Crystal record: FeCr2Te4 (Fd-3m)

This crystal was derived from FeCr2S4 (Fd-3m) by replacing S by Te.

The geometry is from r2SCAN (our DFT code, 500 eV cutoff) under symmetry constraints. Single-point runs followed with rev-vdW-DF2 (VASP). Values from PBEsol (our DFT code) and the machine-learned potential MACE-MPA-0 follow a separate relaxation.

Computing times, on virtual CPUs of a shared Intel Xeon (Granite Rapids) server
Method | k-points | One run
r2SCAN (our DFT code) | 5×5×5 | 2.6 min on 4 CPUs
r2SCAN (VASP) | 5×5×5 | not given
PBEsol (our DFT code) | 5×5×5 | 2.8 min on 1 CPU
rev-vdW-DF2 (VASP) | 5×5×5 | not given
r2SCAN (our DFT code, second run) | 5×5×5 | 3.7 min on 2 CPUs
HSE06 (our DFT code) | 3×3×3 | 3.3 min on 8 CPUs
MACE-MPA-0 | n/a | under 1 s on 1 CPU
One run is the wall time to compute the 14-atom cell from scratch, at fixed geometry with those k-points, plus any analysis of its bands, orbitals and charges, which differs between methods.

r2SCAN tends to overstate a metal's moments. The density of states is a broadened average over interpolated bands, and can be 20% or more from the value at the Fermi level itself. Bulk FeCr2Te4 was computed with one antiparallel order, which can lower its symmetry. At its relaxed geometry under PBEsol, the parallel order ends about 50 meV per magnetic atom higher, and no other order was tried.

The crystal is cubic, Fd-3m (No. 227, origin choice 1), with a = 11.352 Å. Its sites are Te 32e (0.1169, 0.1169, 0.3831); Cr 16d (0.1250, 0.1250, 0.6250); Fe 8a (0, 0, 0).

At 0 K, MACE-MPA-0 finds no imaginary vibration at the zone centre.

Property | r2SCAN | PBEsol | MACE-MPA-0 | rev-vdW-DF2
Formation energy (eV/atom) | −0.312 | −0.006 | −0.105 | n/a
Spin moment per atom (μB) | 0.32 | 0.35 | n/a | 0.34
Volume per atom (Å³) | 26.12 | 24.09 | 25.96 | n/a
Bulk modulus (GPa) | n/a | n/a | 42 | n/a
Density of states within 0.4 eV of E_F (states/eV per atom) | 0.46 | 0.66 | n/a | 0.65

It has no band gap in r2SCAN, and the states at the Fermi level are mainly Fe d.